Trigonal Ba6Mg6As5PH6 from first principles

Ba6Mg6As5PH6 was modelled from BaMgAsH (P3m1) by replacing 16.7% of the As by P in an ordered pattern.

How was it computed?
VASP relaxed the cell in HSE06, with PBE PAW potentials (H, Mg, P, As, Ba_sv_GW), a 520 eV cutoff, Gaussian smearing of 0.02 eV, 25% exact exchange screened at 0.2 1/Å, and energies, forces and stresses corrected to twice the k-points along each axis by r2SCAN's change. A copy was also relaxed with r2SCAN (VASP) and the machine-learned potential PET-MAD-S 1.6.

Computing times, on virtual CPUs of a shared AMD EPYC server
Method | k-points | One run
HSE06 (VASP) | 2×2×2 | 5.3 min on 12 CPUs
r2SCAN (VASP) | 3×3×2 | 4 min on 6 CPUs
mBEEF (VASP) | 3×3×2 | 3.2 min on 8 CPUs
DD-RSH-CAM (VASP) | 2×2×1 | 4.8 min on 4 CPUs
PET-MAD-S 1.6 | n/a | under 1 s on 1 CPU
One run is the wall time to compute the 24-atom cell from scratch, at fixed geometry with those k-points, plus any analysis of its bands, orbitals and charges, which differs between methods. One run of DD-RSH-CAM (VASP) leaves out the run for its permittivity. Semilocal runs correct the energies, forces and stresses of HSE06 (VASP) for a coarse k-mesh, and a single run's time leaves them out.

The formation energy's elemental references include orthorhombic P. The HSE06 k-mesh is coarse, which can put its gap about 0.05 eV off.

Where are the atoms?
The crystal is trigonal, P31m (No. 157), with a = 7.766 Å, c = 10.151 Å. Its sites are H 3c (0, 0.6699, 0.0433), 3c (0, 0.6664, 0.5406); Mg 3c (0, 0.6739, 0.2332), 3c (0, 0.6670, 0.7309); P 1a (0, 0, 0.2744); As 1a (0, 0, 0.7721), 2b (1/3, 2/3, 0.2707), 2b (1/3, 2/3, 0.7719); Ba 3c (0, 0.3355, 0.0007), 3c (0, 0.3326, 0.4985).

What is known of its stability?
At 0 K, PET-MAD-S 1.6 finds no imaginary vibration at the zone centre.

What does the calculation predict?
Property | Method and value
Band gap (eV) | HSE06 gives 2.50, r2SCAN gives 2.22
Formation energy (eV/atom) | HSE06 gives −0.940, r2SCAN gives −0.994, PET-MAD-S 1.6 gives −0.983
Volume per atom (Å³) | HSE06 gives 22.09, r2SCAN gives 22.27, PET-MAD-S 1.6 gives 22.42
Bulk modulus (GPa) | PET-MAD-S 1.6 gives 39

In HSE06 the gap is nearly direct in this ordered cell; the valence edge is mainly As p and H s. PBEsol in the program VASP disagrees on the band gap, giving 1.45 eV.